Relaxed structures: PtSSe

The amount of I in PtSSe was varied, by putting it in place of one Se atom (site 3 of 4) in cells of 24 and 12 atoms. In each cell the atoms and the lattice relaxed.

PtSSe (Cm), relaxed in r2SCAN+D3(BJ) (our DFT code):
{"group": "Cm", "cell": {"a": 21.711, "b": 3.637, "c": 6.3, "beta": 106.86}, "sites": [["Pt", "2a", 0.2552, 0, 0.2553], ["Pt", "2a", 0.2554, 0.5, 0.7554], ["Pt", "2a", 0.4962, 0.5, 0.0031], ["Pt", "2a", 0.4972, 0, 0.4902], ["S", "2a", 0.0558, 0, 0.3883], ["S", "2a", 0.3129, 0, 0.6461], ["S", "2a", 0.3131, 0.5, 0.1466], ["S", "2a", 0.438, 0, 0.1055], ["Se", "2a", 0.0593, 0.5, 0.893], ["Se", "2a", 0.1912, 0.5, 0.3584], ["Se", "2a", 0.1916, 0, 0.858], ["Se", "2a", 0.4342, 0.5, 0.6002]]}

PtSSe (Cm), relaxed in HSE06+D3(BJ) (VASP):
{"group": "Cm", "cell": {"a": 20.073, "b": 3.62, "c": 6.264, "beta": 108.16}, "sites": [["Pt", "2a", 0.2547, 0, 0.2549], ["Pt", "2a", 0.255, 0.5, 0.7552], ["Pt", "2a", 0.4967, 0.5, 0.004], ["Pt", "2a", 0.4981, 0, 0.4904], ["S", "2a", 0.0604, 0, 0.3929], ["S", "2a", 0.3161, 0, 0.6493], ["S", "2a", 0.3163, 0.5, 0.15], ["S", "2a", 0.4346, 0, 0.1019], ["Se", "2a", 0.0636, 0.5, 0.8973], ["Se", "2a", 0.1866, 0.5, 0.354], ["Se", "2a", 0.1871, 0, 0.8533], ["Se", "2a", 0.4309, 0.5, 0.5967]]}

I substituting for Se (site 3 of 4) in PtSSe (Cm), 12.5% I, relaxed in r2SCAN+D3(BJ) (our DFT code):
24
Lattice="1.6455 -3.6488 -6.1 1.6461 3.6478 -6.0992 9.407 -1.8229 5.9394" pbc="T T T"
Se 3.594 0.008 -7.723
Se 8.371 0.002 -6.427
S 5.66 -1.824 -6.075
Pt 1.819 -3.648 -5.972
Pt 1.797 0 -5.979
Pt 6.517 0.017 -4.766
S 2.698 -1.816 -4.683
S 2.708 1.817 -4.69
S 11.135 -1.823 -4.485
Se 7.541 1.824 -3.395
I 7.902 -1.823 -3.281
S 4.837 -3.649 -3.024
Pt 0.977 -1.821 -3.021
S 4.838 0 -3.024
Pt 0.987 1.822 -3.022
Pt 5.699 -1.826 -1.682
Pt 5.718 1.823 -1.697
Se 1.959 -0.008 -1.624
Se 10.233 -3.662 -1.433
Se 10.228 0.017 -1.429
Se 6.721 -0.004 -0.327
S 4 -1.826 0.007
Pt 4.868 -0.017 1.334
S 9.47 -1.822 1.62

I substituting for Se (site 3 of 4) in PtSSe (Cm), 12.5% I, relaxed in rVV10 (our DFT code):
24
Lattice="1.6913 -3.7364 -6.2429 1.6914 3.7345 -6.2417 9.2471 -1.8667 5.9648" pbc="T T T"
Se 3.635 0.007 -7.923
Se 8.425 0.003 -6.614
S 5.665 -1.868 -6.257
Pt 1.832 -3.735 -6.124
Pt 1.8 0 -6.134
Pt 6.53 0.022 -4.919
S 2.72 -1.857 -4.808
S 2.729 1.857 -4.817
S 11 -1.868 -4.726
Se 7.571 1.866 -3.516
I 7.905 -1.868 -3.412
S 4.818 -3.738 -3.13
Pt 0.958 -1.863 -3.115
S 4.819 0.001 -3.13
Pt 0.968 1.864 -3.115
Pt 5.692 -1.869 -1.755
Pt 5.719 1.867 -1.772
Se 1.958 -0.008 -1.682
Se 10.071 -3.757 -1.592
Se 10.064 0.024 -1.588
Se 6.729 -0.006 -0.372
S 3.954 -1.87 -0.034
Pt 4.837 -0.024 1.324
S 9.283 -1.865 1.527

I substituting for Se (site 3 of 4) in PtSSe (Cm), 12.5% I, relaxed in HSE06+D3(BJ) (VASP):
24
Lattice="1.6456 -3.6359 -6.0712 1.6552 3.6275 -6.0636 8.5533 -1.7973 5.6694" pbc="T T T"
Se 3.522 0.006 -7.709
Se 7.98 -0.004 -6.493
S 5.312 -1.819 -6.144
Pt 1.784 -3.631 -5.951
Pt 1.753 0.004 -5.962
Pt 6.146 0.016 -4.841
S 2.638 -1.8 -4.677
S 10.271 -1.798 -4.726
S 2.655 1.806 -4.683
Se 7.144 1.818 -3.482
I 7.405 -1.82 -3.374
S 4.478 -3.633 -3.104
S 4.49 0.004 -3.095
Pt 0.923 -1.81 -3.035
Pt 0.945 1.815 -3.035
Pt 5.334 -1.815 -1.763
Pt 5.355 1.816 -1.782
Se 9.381 -3.639 -1.676
Se 9.366 0.048 -1.667
Se 1.882 -0.008 -1.639
Se 6.333 0 -0.421
S 3.653 -1.814 -0.112
Pt 4.492 -0.017 1.225
S 8.599 -1.791 1.357

I substituting for Se (site 3 of 4) in PtSSe (Cm), 25% I, relaxed in r2SCAN+D3(BJ) (our DFT code):
12
Lattice="0 3.6802 0 -1.5968 0 6.0966 9.5983 -1.8401 6.0554" pbc="T T T"
Pt 0.214 0 0.17
S 1.113 1.84 1.442
S 3.225 0 3.088
Pt -0.592 1.84 3.123
Pt 4.091 1.84 4.418
Se 0.385 0 4.505
Se 5.09 0 5.771
S 2.408 1.84 6.12
Pt 3.235 0 7.4
S 8.091 1.84 7.894
I 4.729 1.84 8.93
Se 7.219 0 10.946

I substituting for Se (site 3 of 4) in PtSSe (Cm), 25% I, relaxed in rVV10 (our DFT code):
12
Lattice="0 3.7584 0 -1.6391 0 6.2417 9.512 -1.8792 6.1104" pbc="T T T"
Pt 0.181 0 0.159
S 1.096 1.879 1.46
S 3.193 0 3.135
Pt -0.65 1.879 3.175
Pt 4.072 1.879 4.5
Se 0.345 0 4.594
Se 5.085 0 5.886
S 2.347 1.879 6.24
Pt 3.194 0 7.553
S 7.943 1.879 7.969
I 4.698 1.879 9.107
Se 7.041 0 11.104

I substituting for Se (site 3 of 4) in PtSSe (Cm), 25% I, relaxed in HSE06+D3(BJ) (VASP):
12
Lattice="0 3.6528 0 -1.6045 0 6.0416 8.9591 -1.8264 5.8213" pbc="T T T"
Pt 0.203 0 0.15
S 1.08 1.826 1.411
S 2.946 0 2.992
Pt -0.621 1.826 3.065
Pt 3.793 1.826 4.311
Se 0.336 0 4.437
Se 4.772 0 5.658
S 2.122 1.826 5.998
Pt 2.95 0 7.284
S 7.453 1.826 7.607
I 4.359 1.826 8.769
Se 6.578 0 10.653
